Crystal record: Ti4Ru2CoCu (Amm2)

The starting structure is that of TiCo (Pm-3m), with 1/2 of the Co replaced by Ru and 1/4 of the Co replaced by Cu in one ordered arrangement.

Method
r2SCAN: meta-GGA DFT (VASP), gave the structure
PBEsol: plane-wave DFT (Quantum ESPRESSO), relaxed for itself
PET-OMat-S: machine-learned potential, relaxed for itself
rev-vdW-DF2: plane-wave DFT (VASP), at the r2SCAN geometry

Computing times, on virtual CPUs of a shared Intel Xeon server
Method | k-points | One run
r2SCAN (VASP) | 12×7×7 | not given
r2SCAN (GPAW) | 12×7×7 | 9.1 min on 8 CPUs
PBEsol (Quantum ESPRESSO) | 12×7×7 | not given
rev-vdW-DF2 (VASP) | 12×7×7 | not given
TM (VASP) | 12×7×7 | not given
PET-OMat-S | n/a | under 1 s on 1 CPU
PBEsol+DMFT (w2dynamics) | 12×6×6 | not given
One run is the wall time to compute the 8-atom cell from scratch, at fixed geometry with those k-points, plus any analysis of its bands, orbitals and charges, which differs between methods. DMFT's k-points and times are for primitive cells, which can have fewer atoms, and one run covers its bands and all the iterations of its loop.

The properties listed below are for a state with no moment on Co. The density of states is a broadened average over interpolated bands, and can be 20% or more from the value at the Fermi level itself.

Structure
The crystal is orthorhombic (Amm2). Its primitive cell in fractional coordinates:
a, b, c = 3.052, 6.864, 6.864 Å; α, β, γ = 51.4°, 90°, 90°
Ti 0 0.4941 0.0097
Ti 0 0.0097 0.4941
Ti 0 0.7448 0.2522
Ti 0 0.2522 0.7448
Co 0.5 0.3811 0.3811
Cu 0.5 0.1169 0.1169
Ru 0.5 0.6267 0.6267
Ru 0.5 0.8744 0.8744

Properties
Formation energy (eV/atom): r2SCAN gives −0.492, PBEsol gives −0.473, PET-OMat-S gives −0.473
Volume per atom (Å³): r2SCAN gives 14.05, PBEsol gives 13.70, PET-OMat-S gives 14.27
Bulk modulus (GPa): PET-OMat-S gives 168
Density of states at E_F (states/eV per atom): r2SCAN gives 0.66, PBEsol gives 0.73, rev-vdW-DF2 gives 0.76

It has no band gap in r2SCAN, and the states at the Fermi level are mainly Ti d and Co d. Dynamical mean-field theory (PBEsol+DMFT in w2dynamics; U = 7.3 eV and J = 0.88 eV on Co d; U = 4.7 eV and J = 0.62 eV on Ru d; U = 3.7 eV and J = 0.57 eV on Ti d) describes the paramagnet at 600 K. Such results depend on U and J. The paramagnet is a Fermi liquid. It has a mass enhancement of 1.3 and no large unscreened d moment.

Stability
At 0 K, PET-OMat-S finds no imaginary vibration in a supercell of 16 atoms.